Computed properties of CsK3Na4Se4 (P-43m)

This crystal was derived from RbLiSe (F-43m; itself made from Li2S by substitution) by replacing Li by Na, then replacing Rb by K, then replacing 25% of the K by Cs in an ordered pattern.

How was it computed?
Our DFT code relaxed the cell in r2SCAN, with our DFT code's soft PAW datasets, plane waves to 500 eV, Gaussian smearing of 0.02 eV. That geometry also served for the hybrid HSE06 (our DFT code) and RPBE (VASP). A copy was also relaxed with the machine-learned potential PET-OMAD-S.

A machine-learned potential finds that this structure, once disturbed, distorts and gains at least 40 meV per atom.

Where are the atoms?
The crystal is cubic, P-43m (No. 215), with a = 7.439 Å. Its sites are Na 1a (0, 0, 0), 3c (0, 1/2, 1/2); Se 4e (0.240, 0.240, 0.760); Cs 1b (1/2, 1/2, 1/2); K 3d (0, 0, 1/2).

What does the calculation predict?
Band gap (eV): r2SCAN gives 2.26, HSE06 gives 2.66, RPBE gives 2.03
Formation energy (eV/atom): r2SCAN gives −1.180, PET-OMAD-S gives −0.988
Volume per atom (Å³): r2SCAN gives 34.30, PET-OMAD-S gives 33.40
Mean static permittivity: r2SCAN gives 8.3
Harmonic-mean electron mass (m_e): r2SCAN gives 0.308, RPBE gives 0.304
Harmonic-mean hole mass (m_e): r2SCAN gives 3.38, RPBE gives 3.40
Mean electronic permittivity: r2SCAN gives 3.40

In r2SCAN the gap is indirect; the valence edge is mainly Se p.

What is known of its stability?
At 0 K, r2SCAN finds it unstable against strain, though local-orbital PBEsol+D3 in the program SIESTA finds no imaginary vibration at the zone centre.

Computing times, on virtual CPUs of a shared Intel Xeon (Granite Rapids) server
Method | k-points | One run
r2SCAN (our DFT code) | 4×4×4 | 1.9 min on 1 CPU
r2SCAN (GPAW) | 4×4×4 | not given
RPBE (VASP) | 4×4×4 | not given
HSE06 (our DFT code) | 2×2×2 | 82 s on 4 CPUs
PET-OMAD-S | n/a | under 1 s on 1 CPU
One run is the wall time to compute the 12-atom cell from scratch, at fixed geometry with those k-points, plus any analysis of its bands, orbitals and charges, which differs between methods.